TaCu3 (Pm-3m)

This crystal was built from VAg3 (Pm-3m; itself made from VZn3 by substitution) by replacing V by Ta, then replacing Ag by Cu.

VASP relaxed the cell in PBEsol, with PBE PAW potentials (Cu, Ta_pv), a 520 eV cutoff, Gaussian smearing of 0.1 eV. A copy was also relaxed with the machine-learned potential MACE-MPA-0.

Computing times, on virtual CPUs of a shared Intel Xeon server
Method | k-points | One run
PBEsol (VASP) | 9×9×9 | 23 s on 1 CPU
MACE-MPA-0 | n/a | under 1 s on 1 CPU
One run is the wall time to compute the 4-atom cell from scratch, at fixed geometry with those k-points, plus any analysis of its bands, orbitals and charges, which differs between methods.

A machine-learned potential finds that this structure, once disturbed, distorts and gains at least 228 meV per atom. PBEsol: This metal's shear constants change too much with the k-mesh or smearing to give. The Fermi velocity is from interpolated bands, which at times puts it 10 to 20% too low. The density of states is a broadened average over interpolated bands, and can be 20% or more from the value at the Fermi level itself.

The crystal is cubic, Pm-3m (No. 221), with a = 3.766 Å. Its sites are Ta 1a (0, 0, 0); Cu 3c (0, 1/2, 1/2).

Property | PBEsol | MACE-MPA-0
Formation energy (eV/atom) | 0.367 | 0.353
Volume per atom (Å³) | 13.36 | 13.95
Bulk modulus (GPa) | 177 | 128
Density of states at E_F (states/eV per atom) | 1.50 | n/a
Highest phonon at Γ (cm⁻¹) | 179 | 164
Mean Fermi velocity (10⁵ m/s) | 2.3 | n/a

It has no band gap in PBEsol, and the states at the Fermi level are mainly Ta d and Cu d. With 12×12×12 k-points in place of 9×9×9, PBEsol gives a mean Fermi velocity of 2.5 × 10⁵ m/s. The force field EAM disagrees on the highest TO phonon at Γ, giving 273 cm⁻¹.

At 0 K, MACE-MPA-0 finds it unstable, with imaginary vibration in a supercell of 32 atoms (down to 71i cm⁻¹). In PBEsol it is unstable against its elements.